Relaxed structures: BaYAgTe3

In BaYAgTe3, every Te atom was replaced by S or Se. Each began in the structure of BaYAgTe3, and the atoms and the lattice relaxed within its symmetry.

BaYAgTe3 (Cmcm), relaxed in LDA (GPAW):
{"group": "Cmcm", "cell": {"a": 4.402, "b": 14.634, "c": 11.157}, "sites": [["Ag", "4c", 0, 0.4679, 0.75], ["Ba", "4c", 0, 0.2448, 0.25], ["Te", "4c", 0, 0.0795, 0.75], ["Te", "8f", 0, 0.3593, 0.5505], ["Y", "4a", 0, 0, 0]]}

BaYAgS3 (Cmcm), relaxed in PBEsol (VASP):
{"group": "Cmcm", "cell": {"a": 4.066, "b": 13.5, "c": 10.185}, "sites": [["Ag", "4c", 0, 0.4687, 0.75], ["Ba", "4c", 0, 0.2532, 0.25], ["S", "4c", 0, 0.0771, 0.75], ["S", "8f", 0, 0.3648, 0.5505], ["Y", "4a", 0, 0, 0]]}

BaYAgS3 (Cmcm), relaxed in LDA (GPAW):
{"group": "Cmcm", "cell": {"a": 4.031, "b": 13.388, "c": 10.082}, "sites": [["Ag", "4c", 0, 0.4683, 0.75], ["Ba", "4c", 0, 0.2532, 0.25], ["S", "4c", 0, 0.0762, 0.75], ["S", "8f", 0, 0.3644, 0.5498], ["Y", "4a", 0, 0, 0]]}

BaYAgSe3 (Cmcm), relaxed in LDA (GPAW):
{"group": "Cmcm", "cell": {"a": 4.17, "b": 13.845, "c": 10.464}, "sites": [["Ag", "4c", 0, 0.4686, 0.75], ["Ba", "4c", 0, 0.2492, 0.25], ["Se", "4c", 0, 0.079, 0.75], ["Se", "8f", 0, 0.3619, 0.5494], ["Y", "4a", 0, 0, 0]]}

BaYAgSe3 (Cmcm), held on the lattice of BaYAgTe3, relaxed in r2SCAN (VASP):
{"group": "Cmcm", "cell": {"a": 4.531, "b": 15.102, "c": 11.5}, "sites": [["Ag", "4c", 0, 0.4786, 0.75], ["Ba", "4c", 0, 0.2496, 0.25], ["Se", "4c", 0, 0.0802, 0.75], ["Se", "8f", 0, 0.3772, 0.5594], ["Y", "4a", 0, 0, 0]]}

BaYAgSe3 (Cmcm), held on the lattice of BaYAgTe3, relaxed in PBEsol (VASP):
{"group": "Cmcm", "cell": {"a": 4.451, "b": 14.79, "c": 11.28}, "sites": [["Ag", "4c", 0, 0.4798, 0.75], ["Ba", "4c", 0, 0.246, 0.25], ["Se", "4c", 0, 0.0814, 0.75], ["Se", "8f", 0, 0.3751, 0.5602], ["Y", "4a", 0, 0, 0]]}

BaYAgSe3 (Cmcm), held on the lattice of BaYAgTe3, relaxed in LDA (GPAW):
{"group": "Cmcm", "cell": {"a": 4.402, "b": 14.634, "c": 11.157}, "sites": [["Ag", "4c", 0, 0.4784, 0.75], ["Ba", "4c", 0, 0.2465, 0.25], ["Se", "4c", 0, 0.0799, 0.75], ["Se", "8f", 0, 0.3744, 0.5595], ["Y", "4a", 0, 0, 0]]}
